Computed properties of HgGa5 (P-6m2)

This crystal was built from MgGa5 (P-6m2) by replacing Mg by Hg.

Method
Quantum ESPRESSO relaxed the cell in PBEsol, with GBRV 1.5 ultrasoft PBEsol pseudopotentials, cutoffs of 50 Ry for the orbitals and 400 Ry for the density, and Gaussian smearing of 0.1 eV. A copy was also relaxed with the machine-learned potential PET-MAD-S 1.6 and LDA (GPAW).

Computing times, on virtual CPUs of a shared AMD EPYC server
Method | k-points | One run
PBEsol (Quantum ESPRESSO) | 14×14×3 | 2.4 min on 8 CPUs
LDA (GPAW) | 14×14×3 | not given
revTPSS (VASP) | 14×14×3 | not given
PET-MAD-S 1.6 | n/a | under 1 s on 1 CPU
One run is the wall time to compute the 6-atom cell from scratch, at fixed geometry with those k-points, plus any analysis of its bands, orbitals and charges, which differs between methods.

A machine-learned potential finds that this structure, once disturbed, distorts and gains at least 20 meV per atom. The density of states is a broadened average over interpolated bands, and can be 20% or more from the value at the Fermi level itself.

Structure
The crystal is hexagonal (P-6m2). Its primitive cell in JSON:
{"lattice_angstrom": [[2.9629, 0.0, 0.0], [-1.4815, 2.566, 0.0], [0.0, 0.0, 14.8903]], "species": ["Hg", "Ga", "Ga", "Ga", "Ga", "Ga"], "fractional": [[0.0, 0.0, 0.0], [0.6667, 0.3333, 0.8188], [0.0, 0.0, 0.6568], [0.6667, 0.3333, 0.5], [0.0, 0.0, 0.3432], [0.6667, 0.3333, 0.1812]]}

Properties
Formation energy (eV/atom): PBEsol gives 0.048, PET-MAD-S 1.6 gives 0.173
Volume per atom (Å³): PBEsol gives 18.87, PET-MAD-S 1.6 gives 19.29, LDA gives 18.34
Density of states at E_F (states/eV per atom): PBEsol gives 0.35, LDA gives 0.35

It has no band gap in PBEsol, and the states at the Fermi level are mainly Ga p and Ga s.

Stability
At 0 K, PET-MAD-S 1.6 finds it unstable, with imaginary vibration at the zone centre (down to 28i cm⁻¹). In PBEsol it is unstable against its elements.